Relaxed structures: YNi4GaAl2

Films of YNi4GaAl2 with (10-10) faces were cut to different thicknesses. Each has the bulk's composition, and bare surfaces. Indices refer to the conventional cell of the ordered crystal (R-3m). The in-plane lattice was held at the bulk's, and all atoms relaxed.

YNi4GaAl2 (R-3m), relaxed in r2SCAN+rVV10:
{"group": "R-3m", "cell": {"a": 4.014, "c": 24.389}, "sites": [["Al", "6c", 0, 0, 0.2401], ["Ga", "3b", 0, 0, 0.5], ["Ni", "6c", 0, 0, 0.1334], ["Ni", "6c", 0, 0, 0.4055], ["Y", "3a", 0, 0, 0]]}

The (10-10) surface of YNi4GaAl2 (R-3m), 3.5 Å film, relaxed in r2SCAN:
24
Lattice="24.5054 0 0 0 4.0231 0 0 0 15.3199" pbc="T T F"
Al 1.036 2.012 5.966
Al 13.403 2.012 6.301
Y 7.708 2.012 6.43
Ni 11.015 2.012 6.596
Ga 20.789 2.012 6.607
Ni 23.365 2.012 6.857
Ni 18.397 2.012 6.985
Ni 0.664 0 7.171
Al 10.104 0 7.513
Ni 12.801 0 7.512
Ni 2.784 2.012 7.456
Ga 4.084 0 7.66
Y 16.337 0 7.66
Ni 19.873 0 7.808
Al 22.569 0 7.807
Ni 5.385 2.012 7.863
Ni 7.504 0 8.149
Ni 14.277 2.012 8.335
Ni 9.309 2.012 8.463
Ga 11.885 2.012 8.713
Ni 21.659 2.012 8.724
Y 0.46 2.012 8.89
Al 19.271 2.012 9.018
Al 7.132 2.012 9.354

The (10-10) surface of YNi4GaAl2 (R-3m), 3.5 Å film, relaxed in PBEsol:
24
Lattice="24.212 0 0 0 4.0181 0 0 0 15.3199" pbc="T T F"
Al 1.023 2.009 6.002
Al 13.369 2.009 6.341
Y 7.725 2.009 6.412
Ga 20.489 2.009 6.542
Ni 10.967 2.009 6.635
Ni 23.045 2.009 6.841
Ni 18.112 2.009 6.9
Ni 0.692 0 7.233
Al 10.053 0 7.543
Ni 2.724 2.009 7.534
Ni 12.759 0 7.573
Ga 4.035 0 7.66
Y 16.141 0 7.66
Ni 19.524 0 7.747
Al 22.229 0 7.777
Ni 5.347 2.009 7.786
Ni 7.379 0 8.087
Ni 14.17 2.009 8.42
Ni 9.238 2.009 8.479
Ni 21.316 2.009 8.685
Ga 11.793 2.009 8.778
Y 0.346 2.009 8.908
Al 18.914 2.009 8.979
Al 7.047 2.009 9.318

The (10-10) surface of YNi4GaAl2 (R-3m), 3.5 Å film, relaxed in r2SCAN+rVV10:
24
Lattice="24.3935 0 0 0 4.0134 0 0 0 15.3199" pbc="T T F"
Al 1.03 2.007 5.96
Al 13.374 2.007 6.307
Y 7.674 2.007 6.427
Ni 10.984 2.007 6.598
Ga 20.703 2.007 6.593
Ni 23.255 2.007 6.857
Ni 18.32 2.007 6.961
Ni 0.682 0 7.178
Al 10.067 0 7.514
Ni 12.755 0 7.523
Ni 2.767 2.007 7.458
Ga 4.066 0 7.66
Y 16.262 0 7.66
Ni 19.769 0 7.797
Al 22.458 0 7.806
Ni 5.364 2.007 7.862
Ni 7.449 0 8.142
Ni 14.205 2.007 8.359
Ni 9.269 2.007 8.463
Ga 11.822 2.007 8.727
Ni 21.541 2.007 8.722
Y 0.458 2.007 8.893
Al 19.151 2.007 9.013
Al 7.101 2.007 9.36

The (10-10) surface of YNi4GaAl2 (R-3m), 4.6 Å film, relaxed in r2SCAN:
32
Lattice="24.5054 0 0 0 4.0231 0 0 0 16.4798" pbc="T T F"
Ni 19.024 2.012 6.294
Ni 13.137 0 6.578
Y 16.955 0 6.595
Al 14.392 2.012 6.641
Ga 21.313 2.012 6.647
Al 10.561 0 6.899
Ga 3.504 0 7.005
Y 7.585 2.012 6.989
Ni 12.019 2.012 7.131
Ni 23.696 2.012 7.311
Ni 19.946 0 7.382
Ni 4.449 2.012 7.67
Al 1.868 2.012 7.841
Ni 0.424 0 7.967
Al 22.421 0 7.961
Ni 6.247 0 8.154
Ni 10.09 2.012 8.326
Ni 15.913 2.012 8.513
Al 18.421 2.012 8.519
Al 14.469 0 8.639
Ni 11.888 0 8.81
Ni 20.897 2.012 9.098
Ni 17.146 0 9.169
Ni 4.318 0 9.348
Y 8.752 0 9.491
Ga 12.833 2.012 9.475
Al 5.776 2.012 9.581
Al 1.945 0 9.839
Ga 19.53 0 9.832
Ni 3.2 2.012 9.902
Y 23.887 2.012 9.885
Ni 21.819 0 10.185

The (10-10) surface of YNi4GaAl2 (R-3m), 4.6 Å film, relaxed in PBEsol:
32
Lattice="24.212 0 0 0 4.0181 0 0 0 16.4798" pbc="T T F"
Ni 18.75 2.009 6.278
Ni 12.976 0 6.581
Y 16.731 0 6.609
Al 14.214 2.009 6.617
Ga 21.031 2.009 6.64
Al 10.385 0 6.851
Ga 3.527 0 7.019
Y 7.491 2.009 6.992
Ni 11.844 2.009 7.086
Ni 23.409 2.009 7.314
Ni 19.674 0 7.376
Ni 4.449 2.009 7.709
Al 1.858 2.009 7.824
Ni 0.42 0 7.98
Al 22.145 0 7.963
Ni 6.189 0 8.15
Ni 9.953 2.009 8.33
Ni 15.721 2.009 8.5
Al 18.209 2.009 8.517
Al 14.283 0 8.656
Ni 11.692 0 8.771
Ni 20.68 2.009 9.104
Ni 16.944 0 9.166
Ni 4.297 0 9.394
Y 8.65 0 9.487
Ga 12.615 2.009 9.461
Al 5.756 2.009 9.628
Ga 19.322 0 9.84
Al 1.927 0 9.862
Ni 3.166 2.009 9.899
Y 23.622 2.009 9.87
Ni 21.603 0 10.202

The (10-10) surface of YNi4GaAl2 (R-3m), 4.6 Å film, relaxed in r2SCAN+rVV10:
32
Lattice="24.3935 0 0 0 4.0134 0 0 0 16.4798" pbc="T T F"
Ni 18.931 2.007 6.296
Ni 13.071 0 6.578
Y 16.872 0 6.595
Al 14.325 2.007 6.637
Ga 21.215 2.007 6.641
Al 10.492 0 6.885
Ga 3.502 0 7.013
Y 7.553 2.007 6.982
Ni 11.956 2.007 7.12
Ni 23.59 2.007 7.308
Ni 19.846 0 7.39
Ni 4.448 2.007 7.682
Al 1.866 2.007 7.835
Ni 0.425 0 7.966
Al 22.318 0 7.959
Ni 6.213 0 8.144
Ni 10.049 2.007 8.335
Ni 15.837 2.007 8.514
Al 18.338 2.007 8.521
Al 14.396 0 8.645
Ni 11.814 0 8.798
Ni 20.809 2.007 9.09
Ni 17.066 0 9.171
Ni 4.307 0 9.36
Y 8.709 0 9.498
Ga 12.761 2.007 9.466
Al 5.77 2.007 9.595
Al 1.938 0 9.842
Ga 19.441 0 9.838
Ni 3.191 2.007 9.902
Y 23.784 2.007 9.885
Ni 21.725 0 10.184

The (10-10) surface of YNi4GaAl2 (R-3m), 5.8 Å film, relaxed in r2SCAN:
40
Lattice="24.5054 0 0 0 4.0231 0 0 0 17.6397" pbc="T T F"
Ga 21.06 2.012 6.037
Ni 18.724 2.012 6.193
Al 1.79 2.012 6.409
Ni 23.535 2.012 6.38
Al 13.781 2.012 6.65
Ni 0.505 0 6.756
Ni 11.315 2.012 6.771
Y 7.431 2.012 7.143
Ni 19.996 0 7.16
Al 22.531 0 7.205
Ni 4.238 2.012 7.175
Ni 12.953 0 7.618
Y 16.755 0 7.561
Ga 2.966 0 7.738
Al 10.386 0 7.76
Ni 5.617 0 7.956
Al 19.173 2.012 8.375
Ni 21.635 2.012 8.395
Y 0 2.012 8.82
Ga 12.253 2.012 8.82
Ni 14.862 2.012 8.752
Ni 9.643 2.012 8.888
Ni 2.87 2.012 9.245
Al 5.332 2.012 9.265
Ni 18.888 0 9.684
Al 14.119 0 9.879
Ga 21.539 0 9.902
Ni 11.552 0 10.021
Y 7.75 0 10.078
Al 1.975 0 10.434
Ni 4.509 0 10.48
Y 17.074 2.012 10.496
Ni 20.268 2.012 10.464
Ni 24 0 10.883
Ni 13.191 2.012 10.869
Al 10.724 2.012 10.99
Al 22.716 2.012 11.231
Ni 0.971 2.012 11.259
Ni 5.781 2.012 11.447
Ga 3.445 2.012 11.603

The (10-10) surface of YNi4GaAl2 (R-3m), 5.8 Å film, relaxed in PBEsol:
40
Lattice="24.212 0 0 0 4.0181 0 0 0 17.6397" pbc="T T F"
Ga 20.73 2.009 6.096
Ni 18.384 2.009 6.27
Al 1.741 2.009 6.38
Ni 23.219 2.009 6.409
Ni 11.32 2.009 6.718
Al 13.791 2.009 6.71
Ni 0.484 0 6.781
Y 7.334 2.009 7.046
Ni 4.203 2.009 7.119
Ni 19.687 0 7.21
Al 22.234 0 7.257
Al 10.31 0 7.642
Ga 2.954 0 7.696
Ni 12.887 0 7.655
Y 16.501 0 7.678
Ni 5.57 0 7.891
Al 18.911 2.009 8.441
Ni 21.366 2.009 8.442
Ni 9.519 2.009 8.73
Y 0 2.009 8.82
Ga 12.106 2.009 8.82
Ni 14.693 2.009 8.91
Ni 2.846 2.009 9.198
Al 5.301 2.009 9.199
Ni 18.642 0 9.749
Ga 21.258 0 9.944
Y 7.711 0 9.962
Ni 11.325 0 9.985
Al 13.902 0 9.998
Al 1.978 0 10.383
Ni 4.525 0 10.429
Ni 20.009 2.009 10.521
Y 16.878 2.009 10.593
Ni 23.728 0 10.858
Al 10.421 2.009 10.929
Ni 12.892 2.009 10.921
Ni 0.993 2.009 11.231
Al 22.471 2.009 11.26
Ni 5.828 2.009 11.37
Ga 3.482 2.009 11.544

The (10-10) surface of YNi4GaAl2 (R-3m), 5.8 Å film, relaxed in r2SCAN+rVV10:
40
Lattice="24.3935 0 0 0 4.0134 0 0 0 17.6397" pbc="T T F"
Ga 20.957 2.007 6.039
Ni 18.623 2.007 6.196
Al 1.786 2.007 6.403
Ni 23.427 2.007 6.381
Al 13.738 2.007 6.645
Ni 0.503 0 6.765
Ni 11.275 2.007 6.766
Y 7.402 2.007 7.133
Ni 19.897 0 7.168
Al 22.424 0 7.208
Ni 4.223 2.007 7.175
Ni 12.908 0 7.623
Y 16.661 0 7.564
Ga 2.949 0 7.747
Al 10.341 0 7.75
Ni 5.59 0 7.955
Al 19.074 2.007 8.376
Ni 21.529 2.007 8.393
Y 0 2.007 8.82
Ga 12.197 2.007 8.82
Ni 14.788 2.007 8.758
Ni 9.605 2.007 8.882
Ni 2.864 2.007 9.246
Al 5.32 2.007 9.264
Ni 18.803 0 9.684
Al 14.052 0 9.89
Ga 21.445 0 9.893
Ni 11.485 0 10.017
Y 7.732 0 10.076
Al 1.969 0 10.432
Ni 4.496 0 10.472
Y 16.991 2.007 10.506
Ni 20.171 2.007 10.465
Ni 23.891 0 10.875
Ni 13.119 2.007 10.874
Al 10.655 2.007 10.995
Al 22.608 2.007 11.237
Ni 0.966 2.007 11.259
Ni 5.771 2.007 11.444
Ga 3.436 2.007 11.601
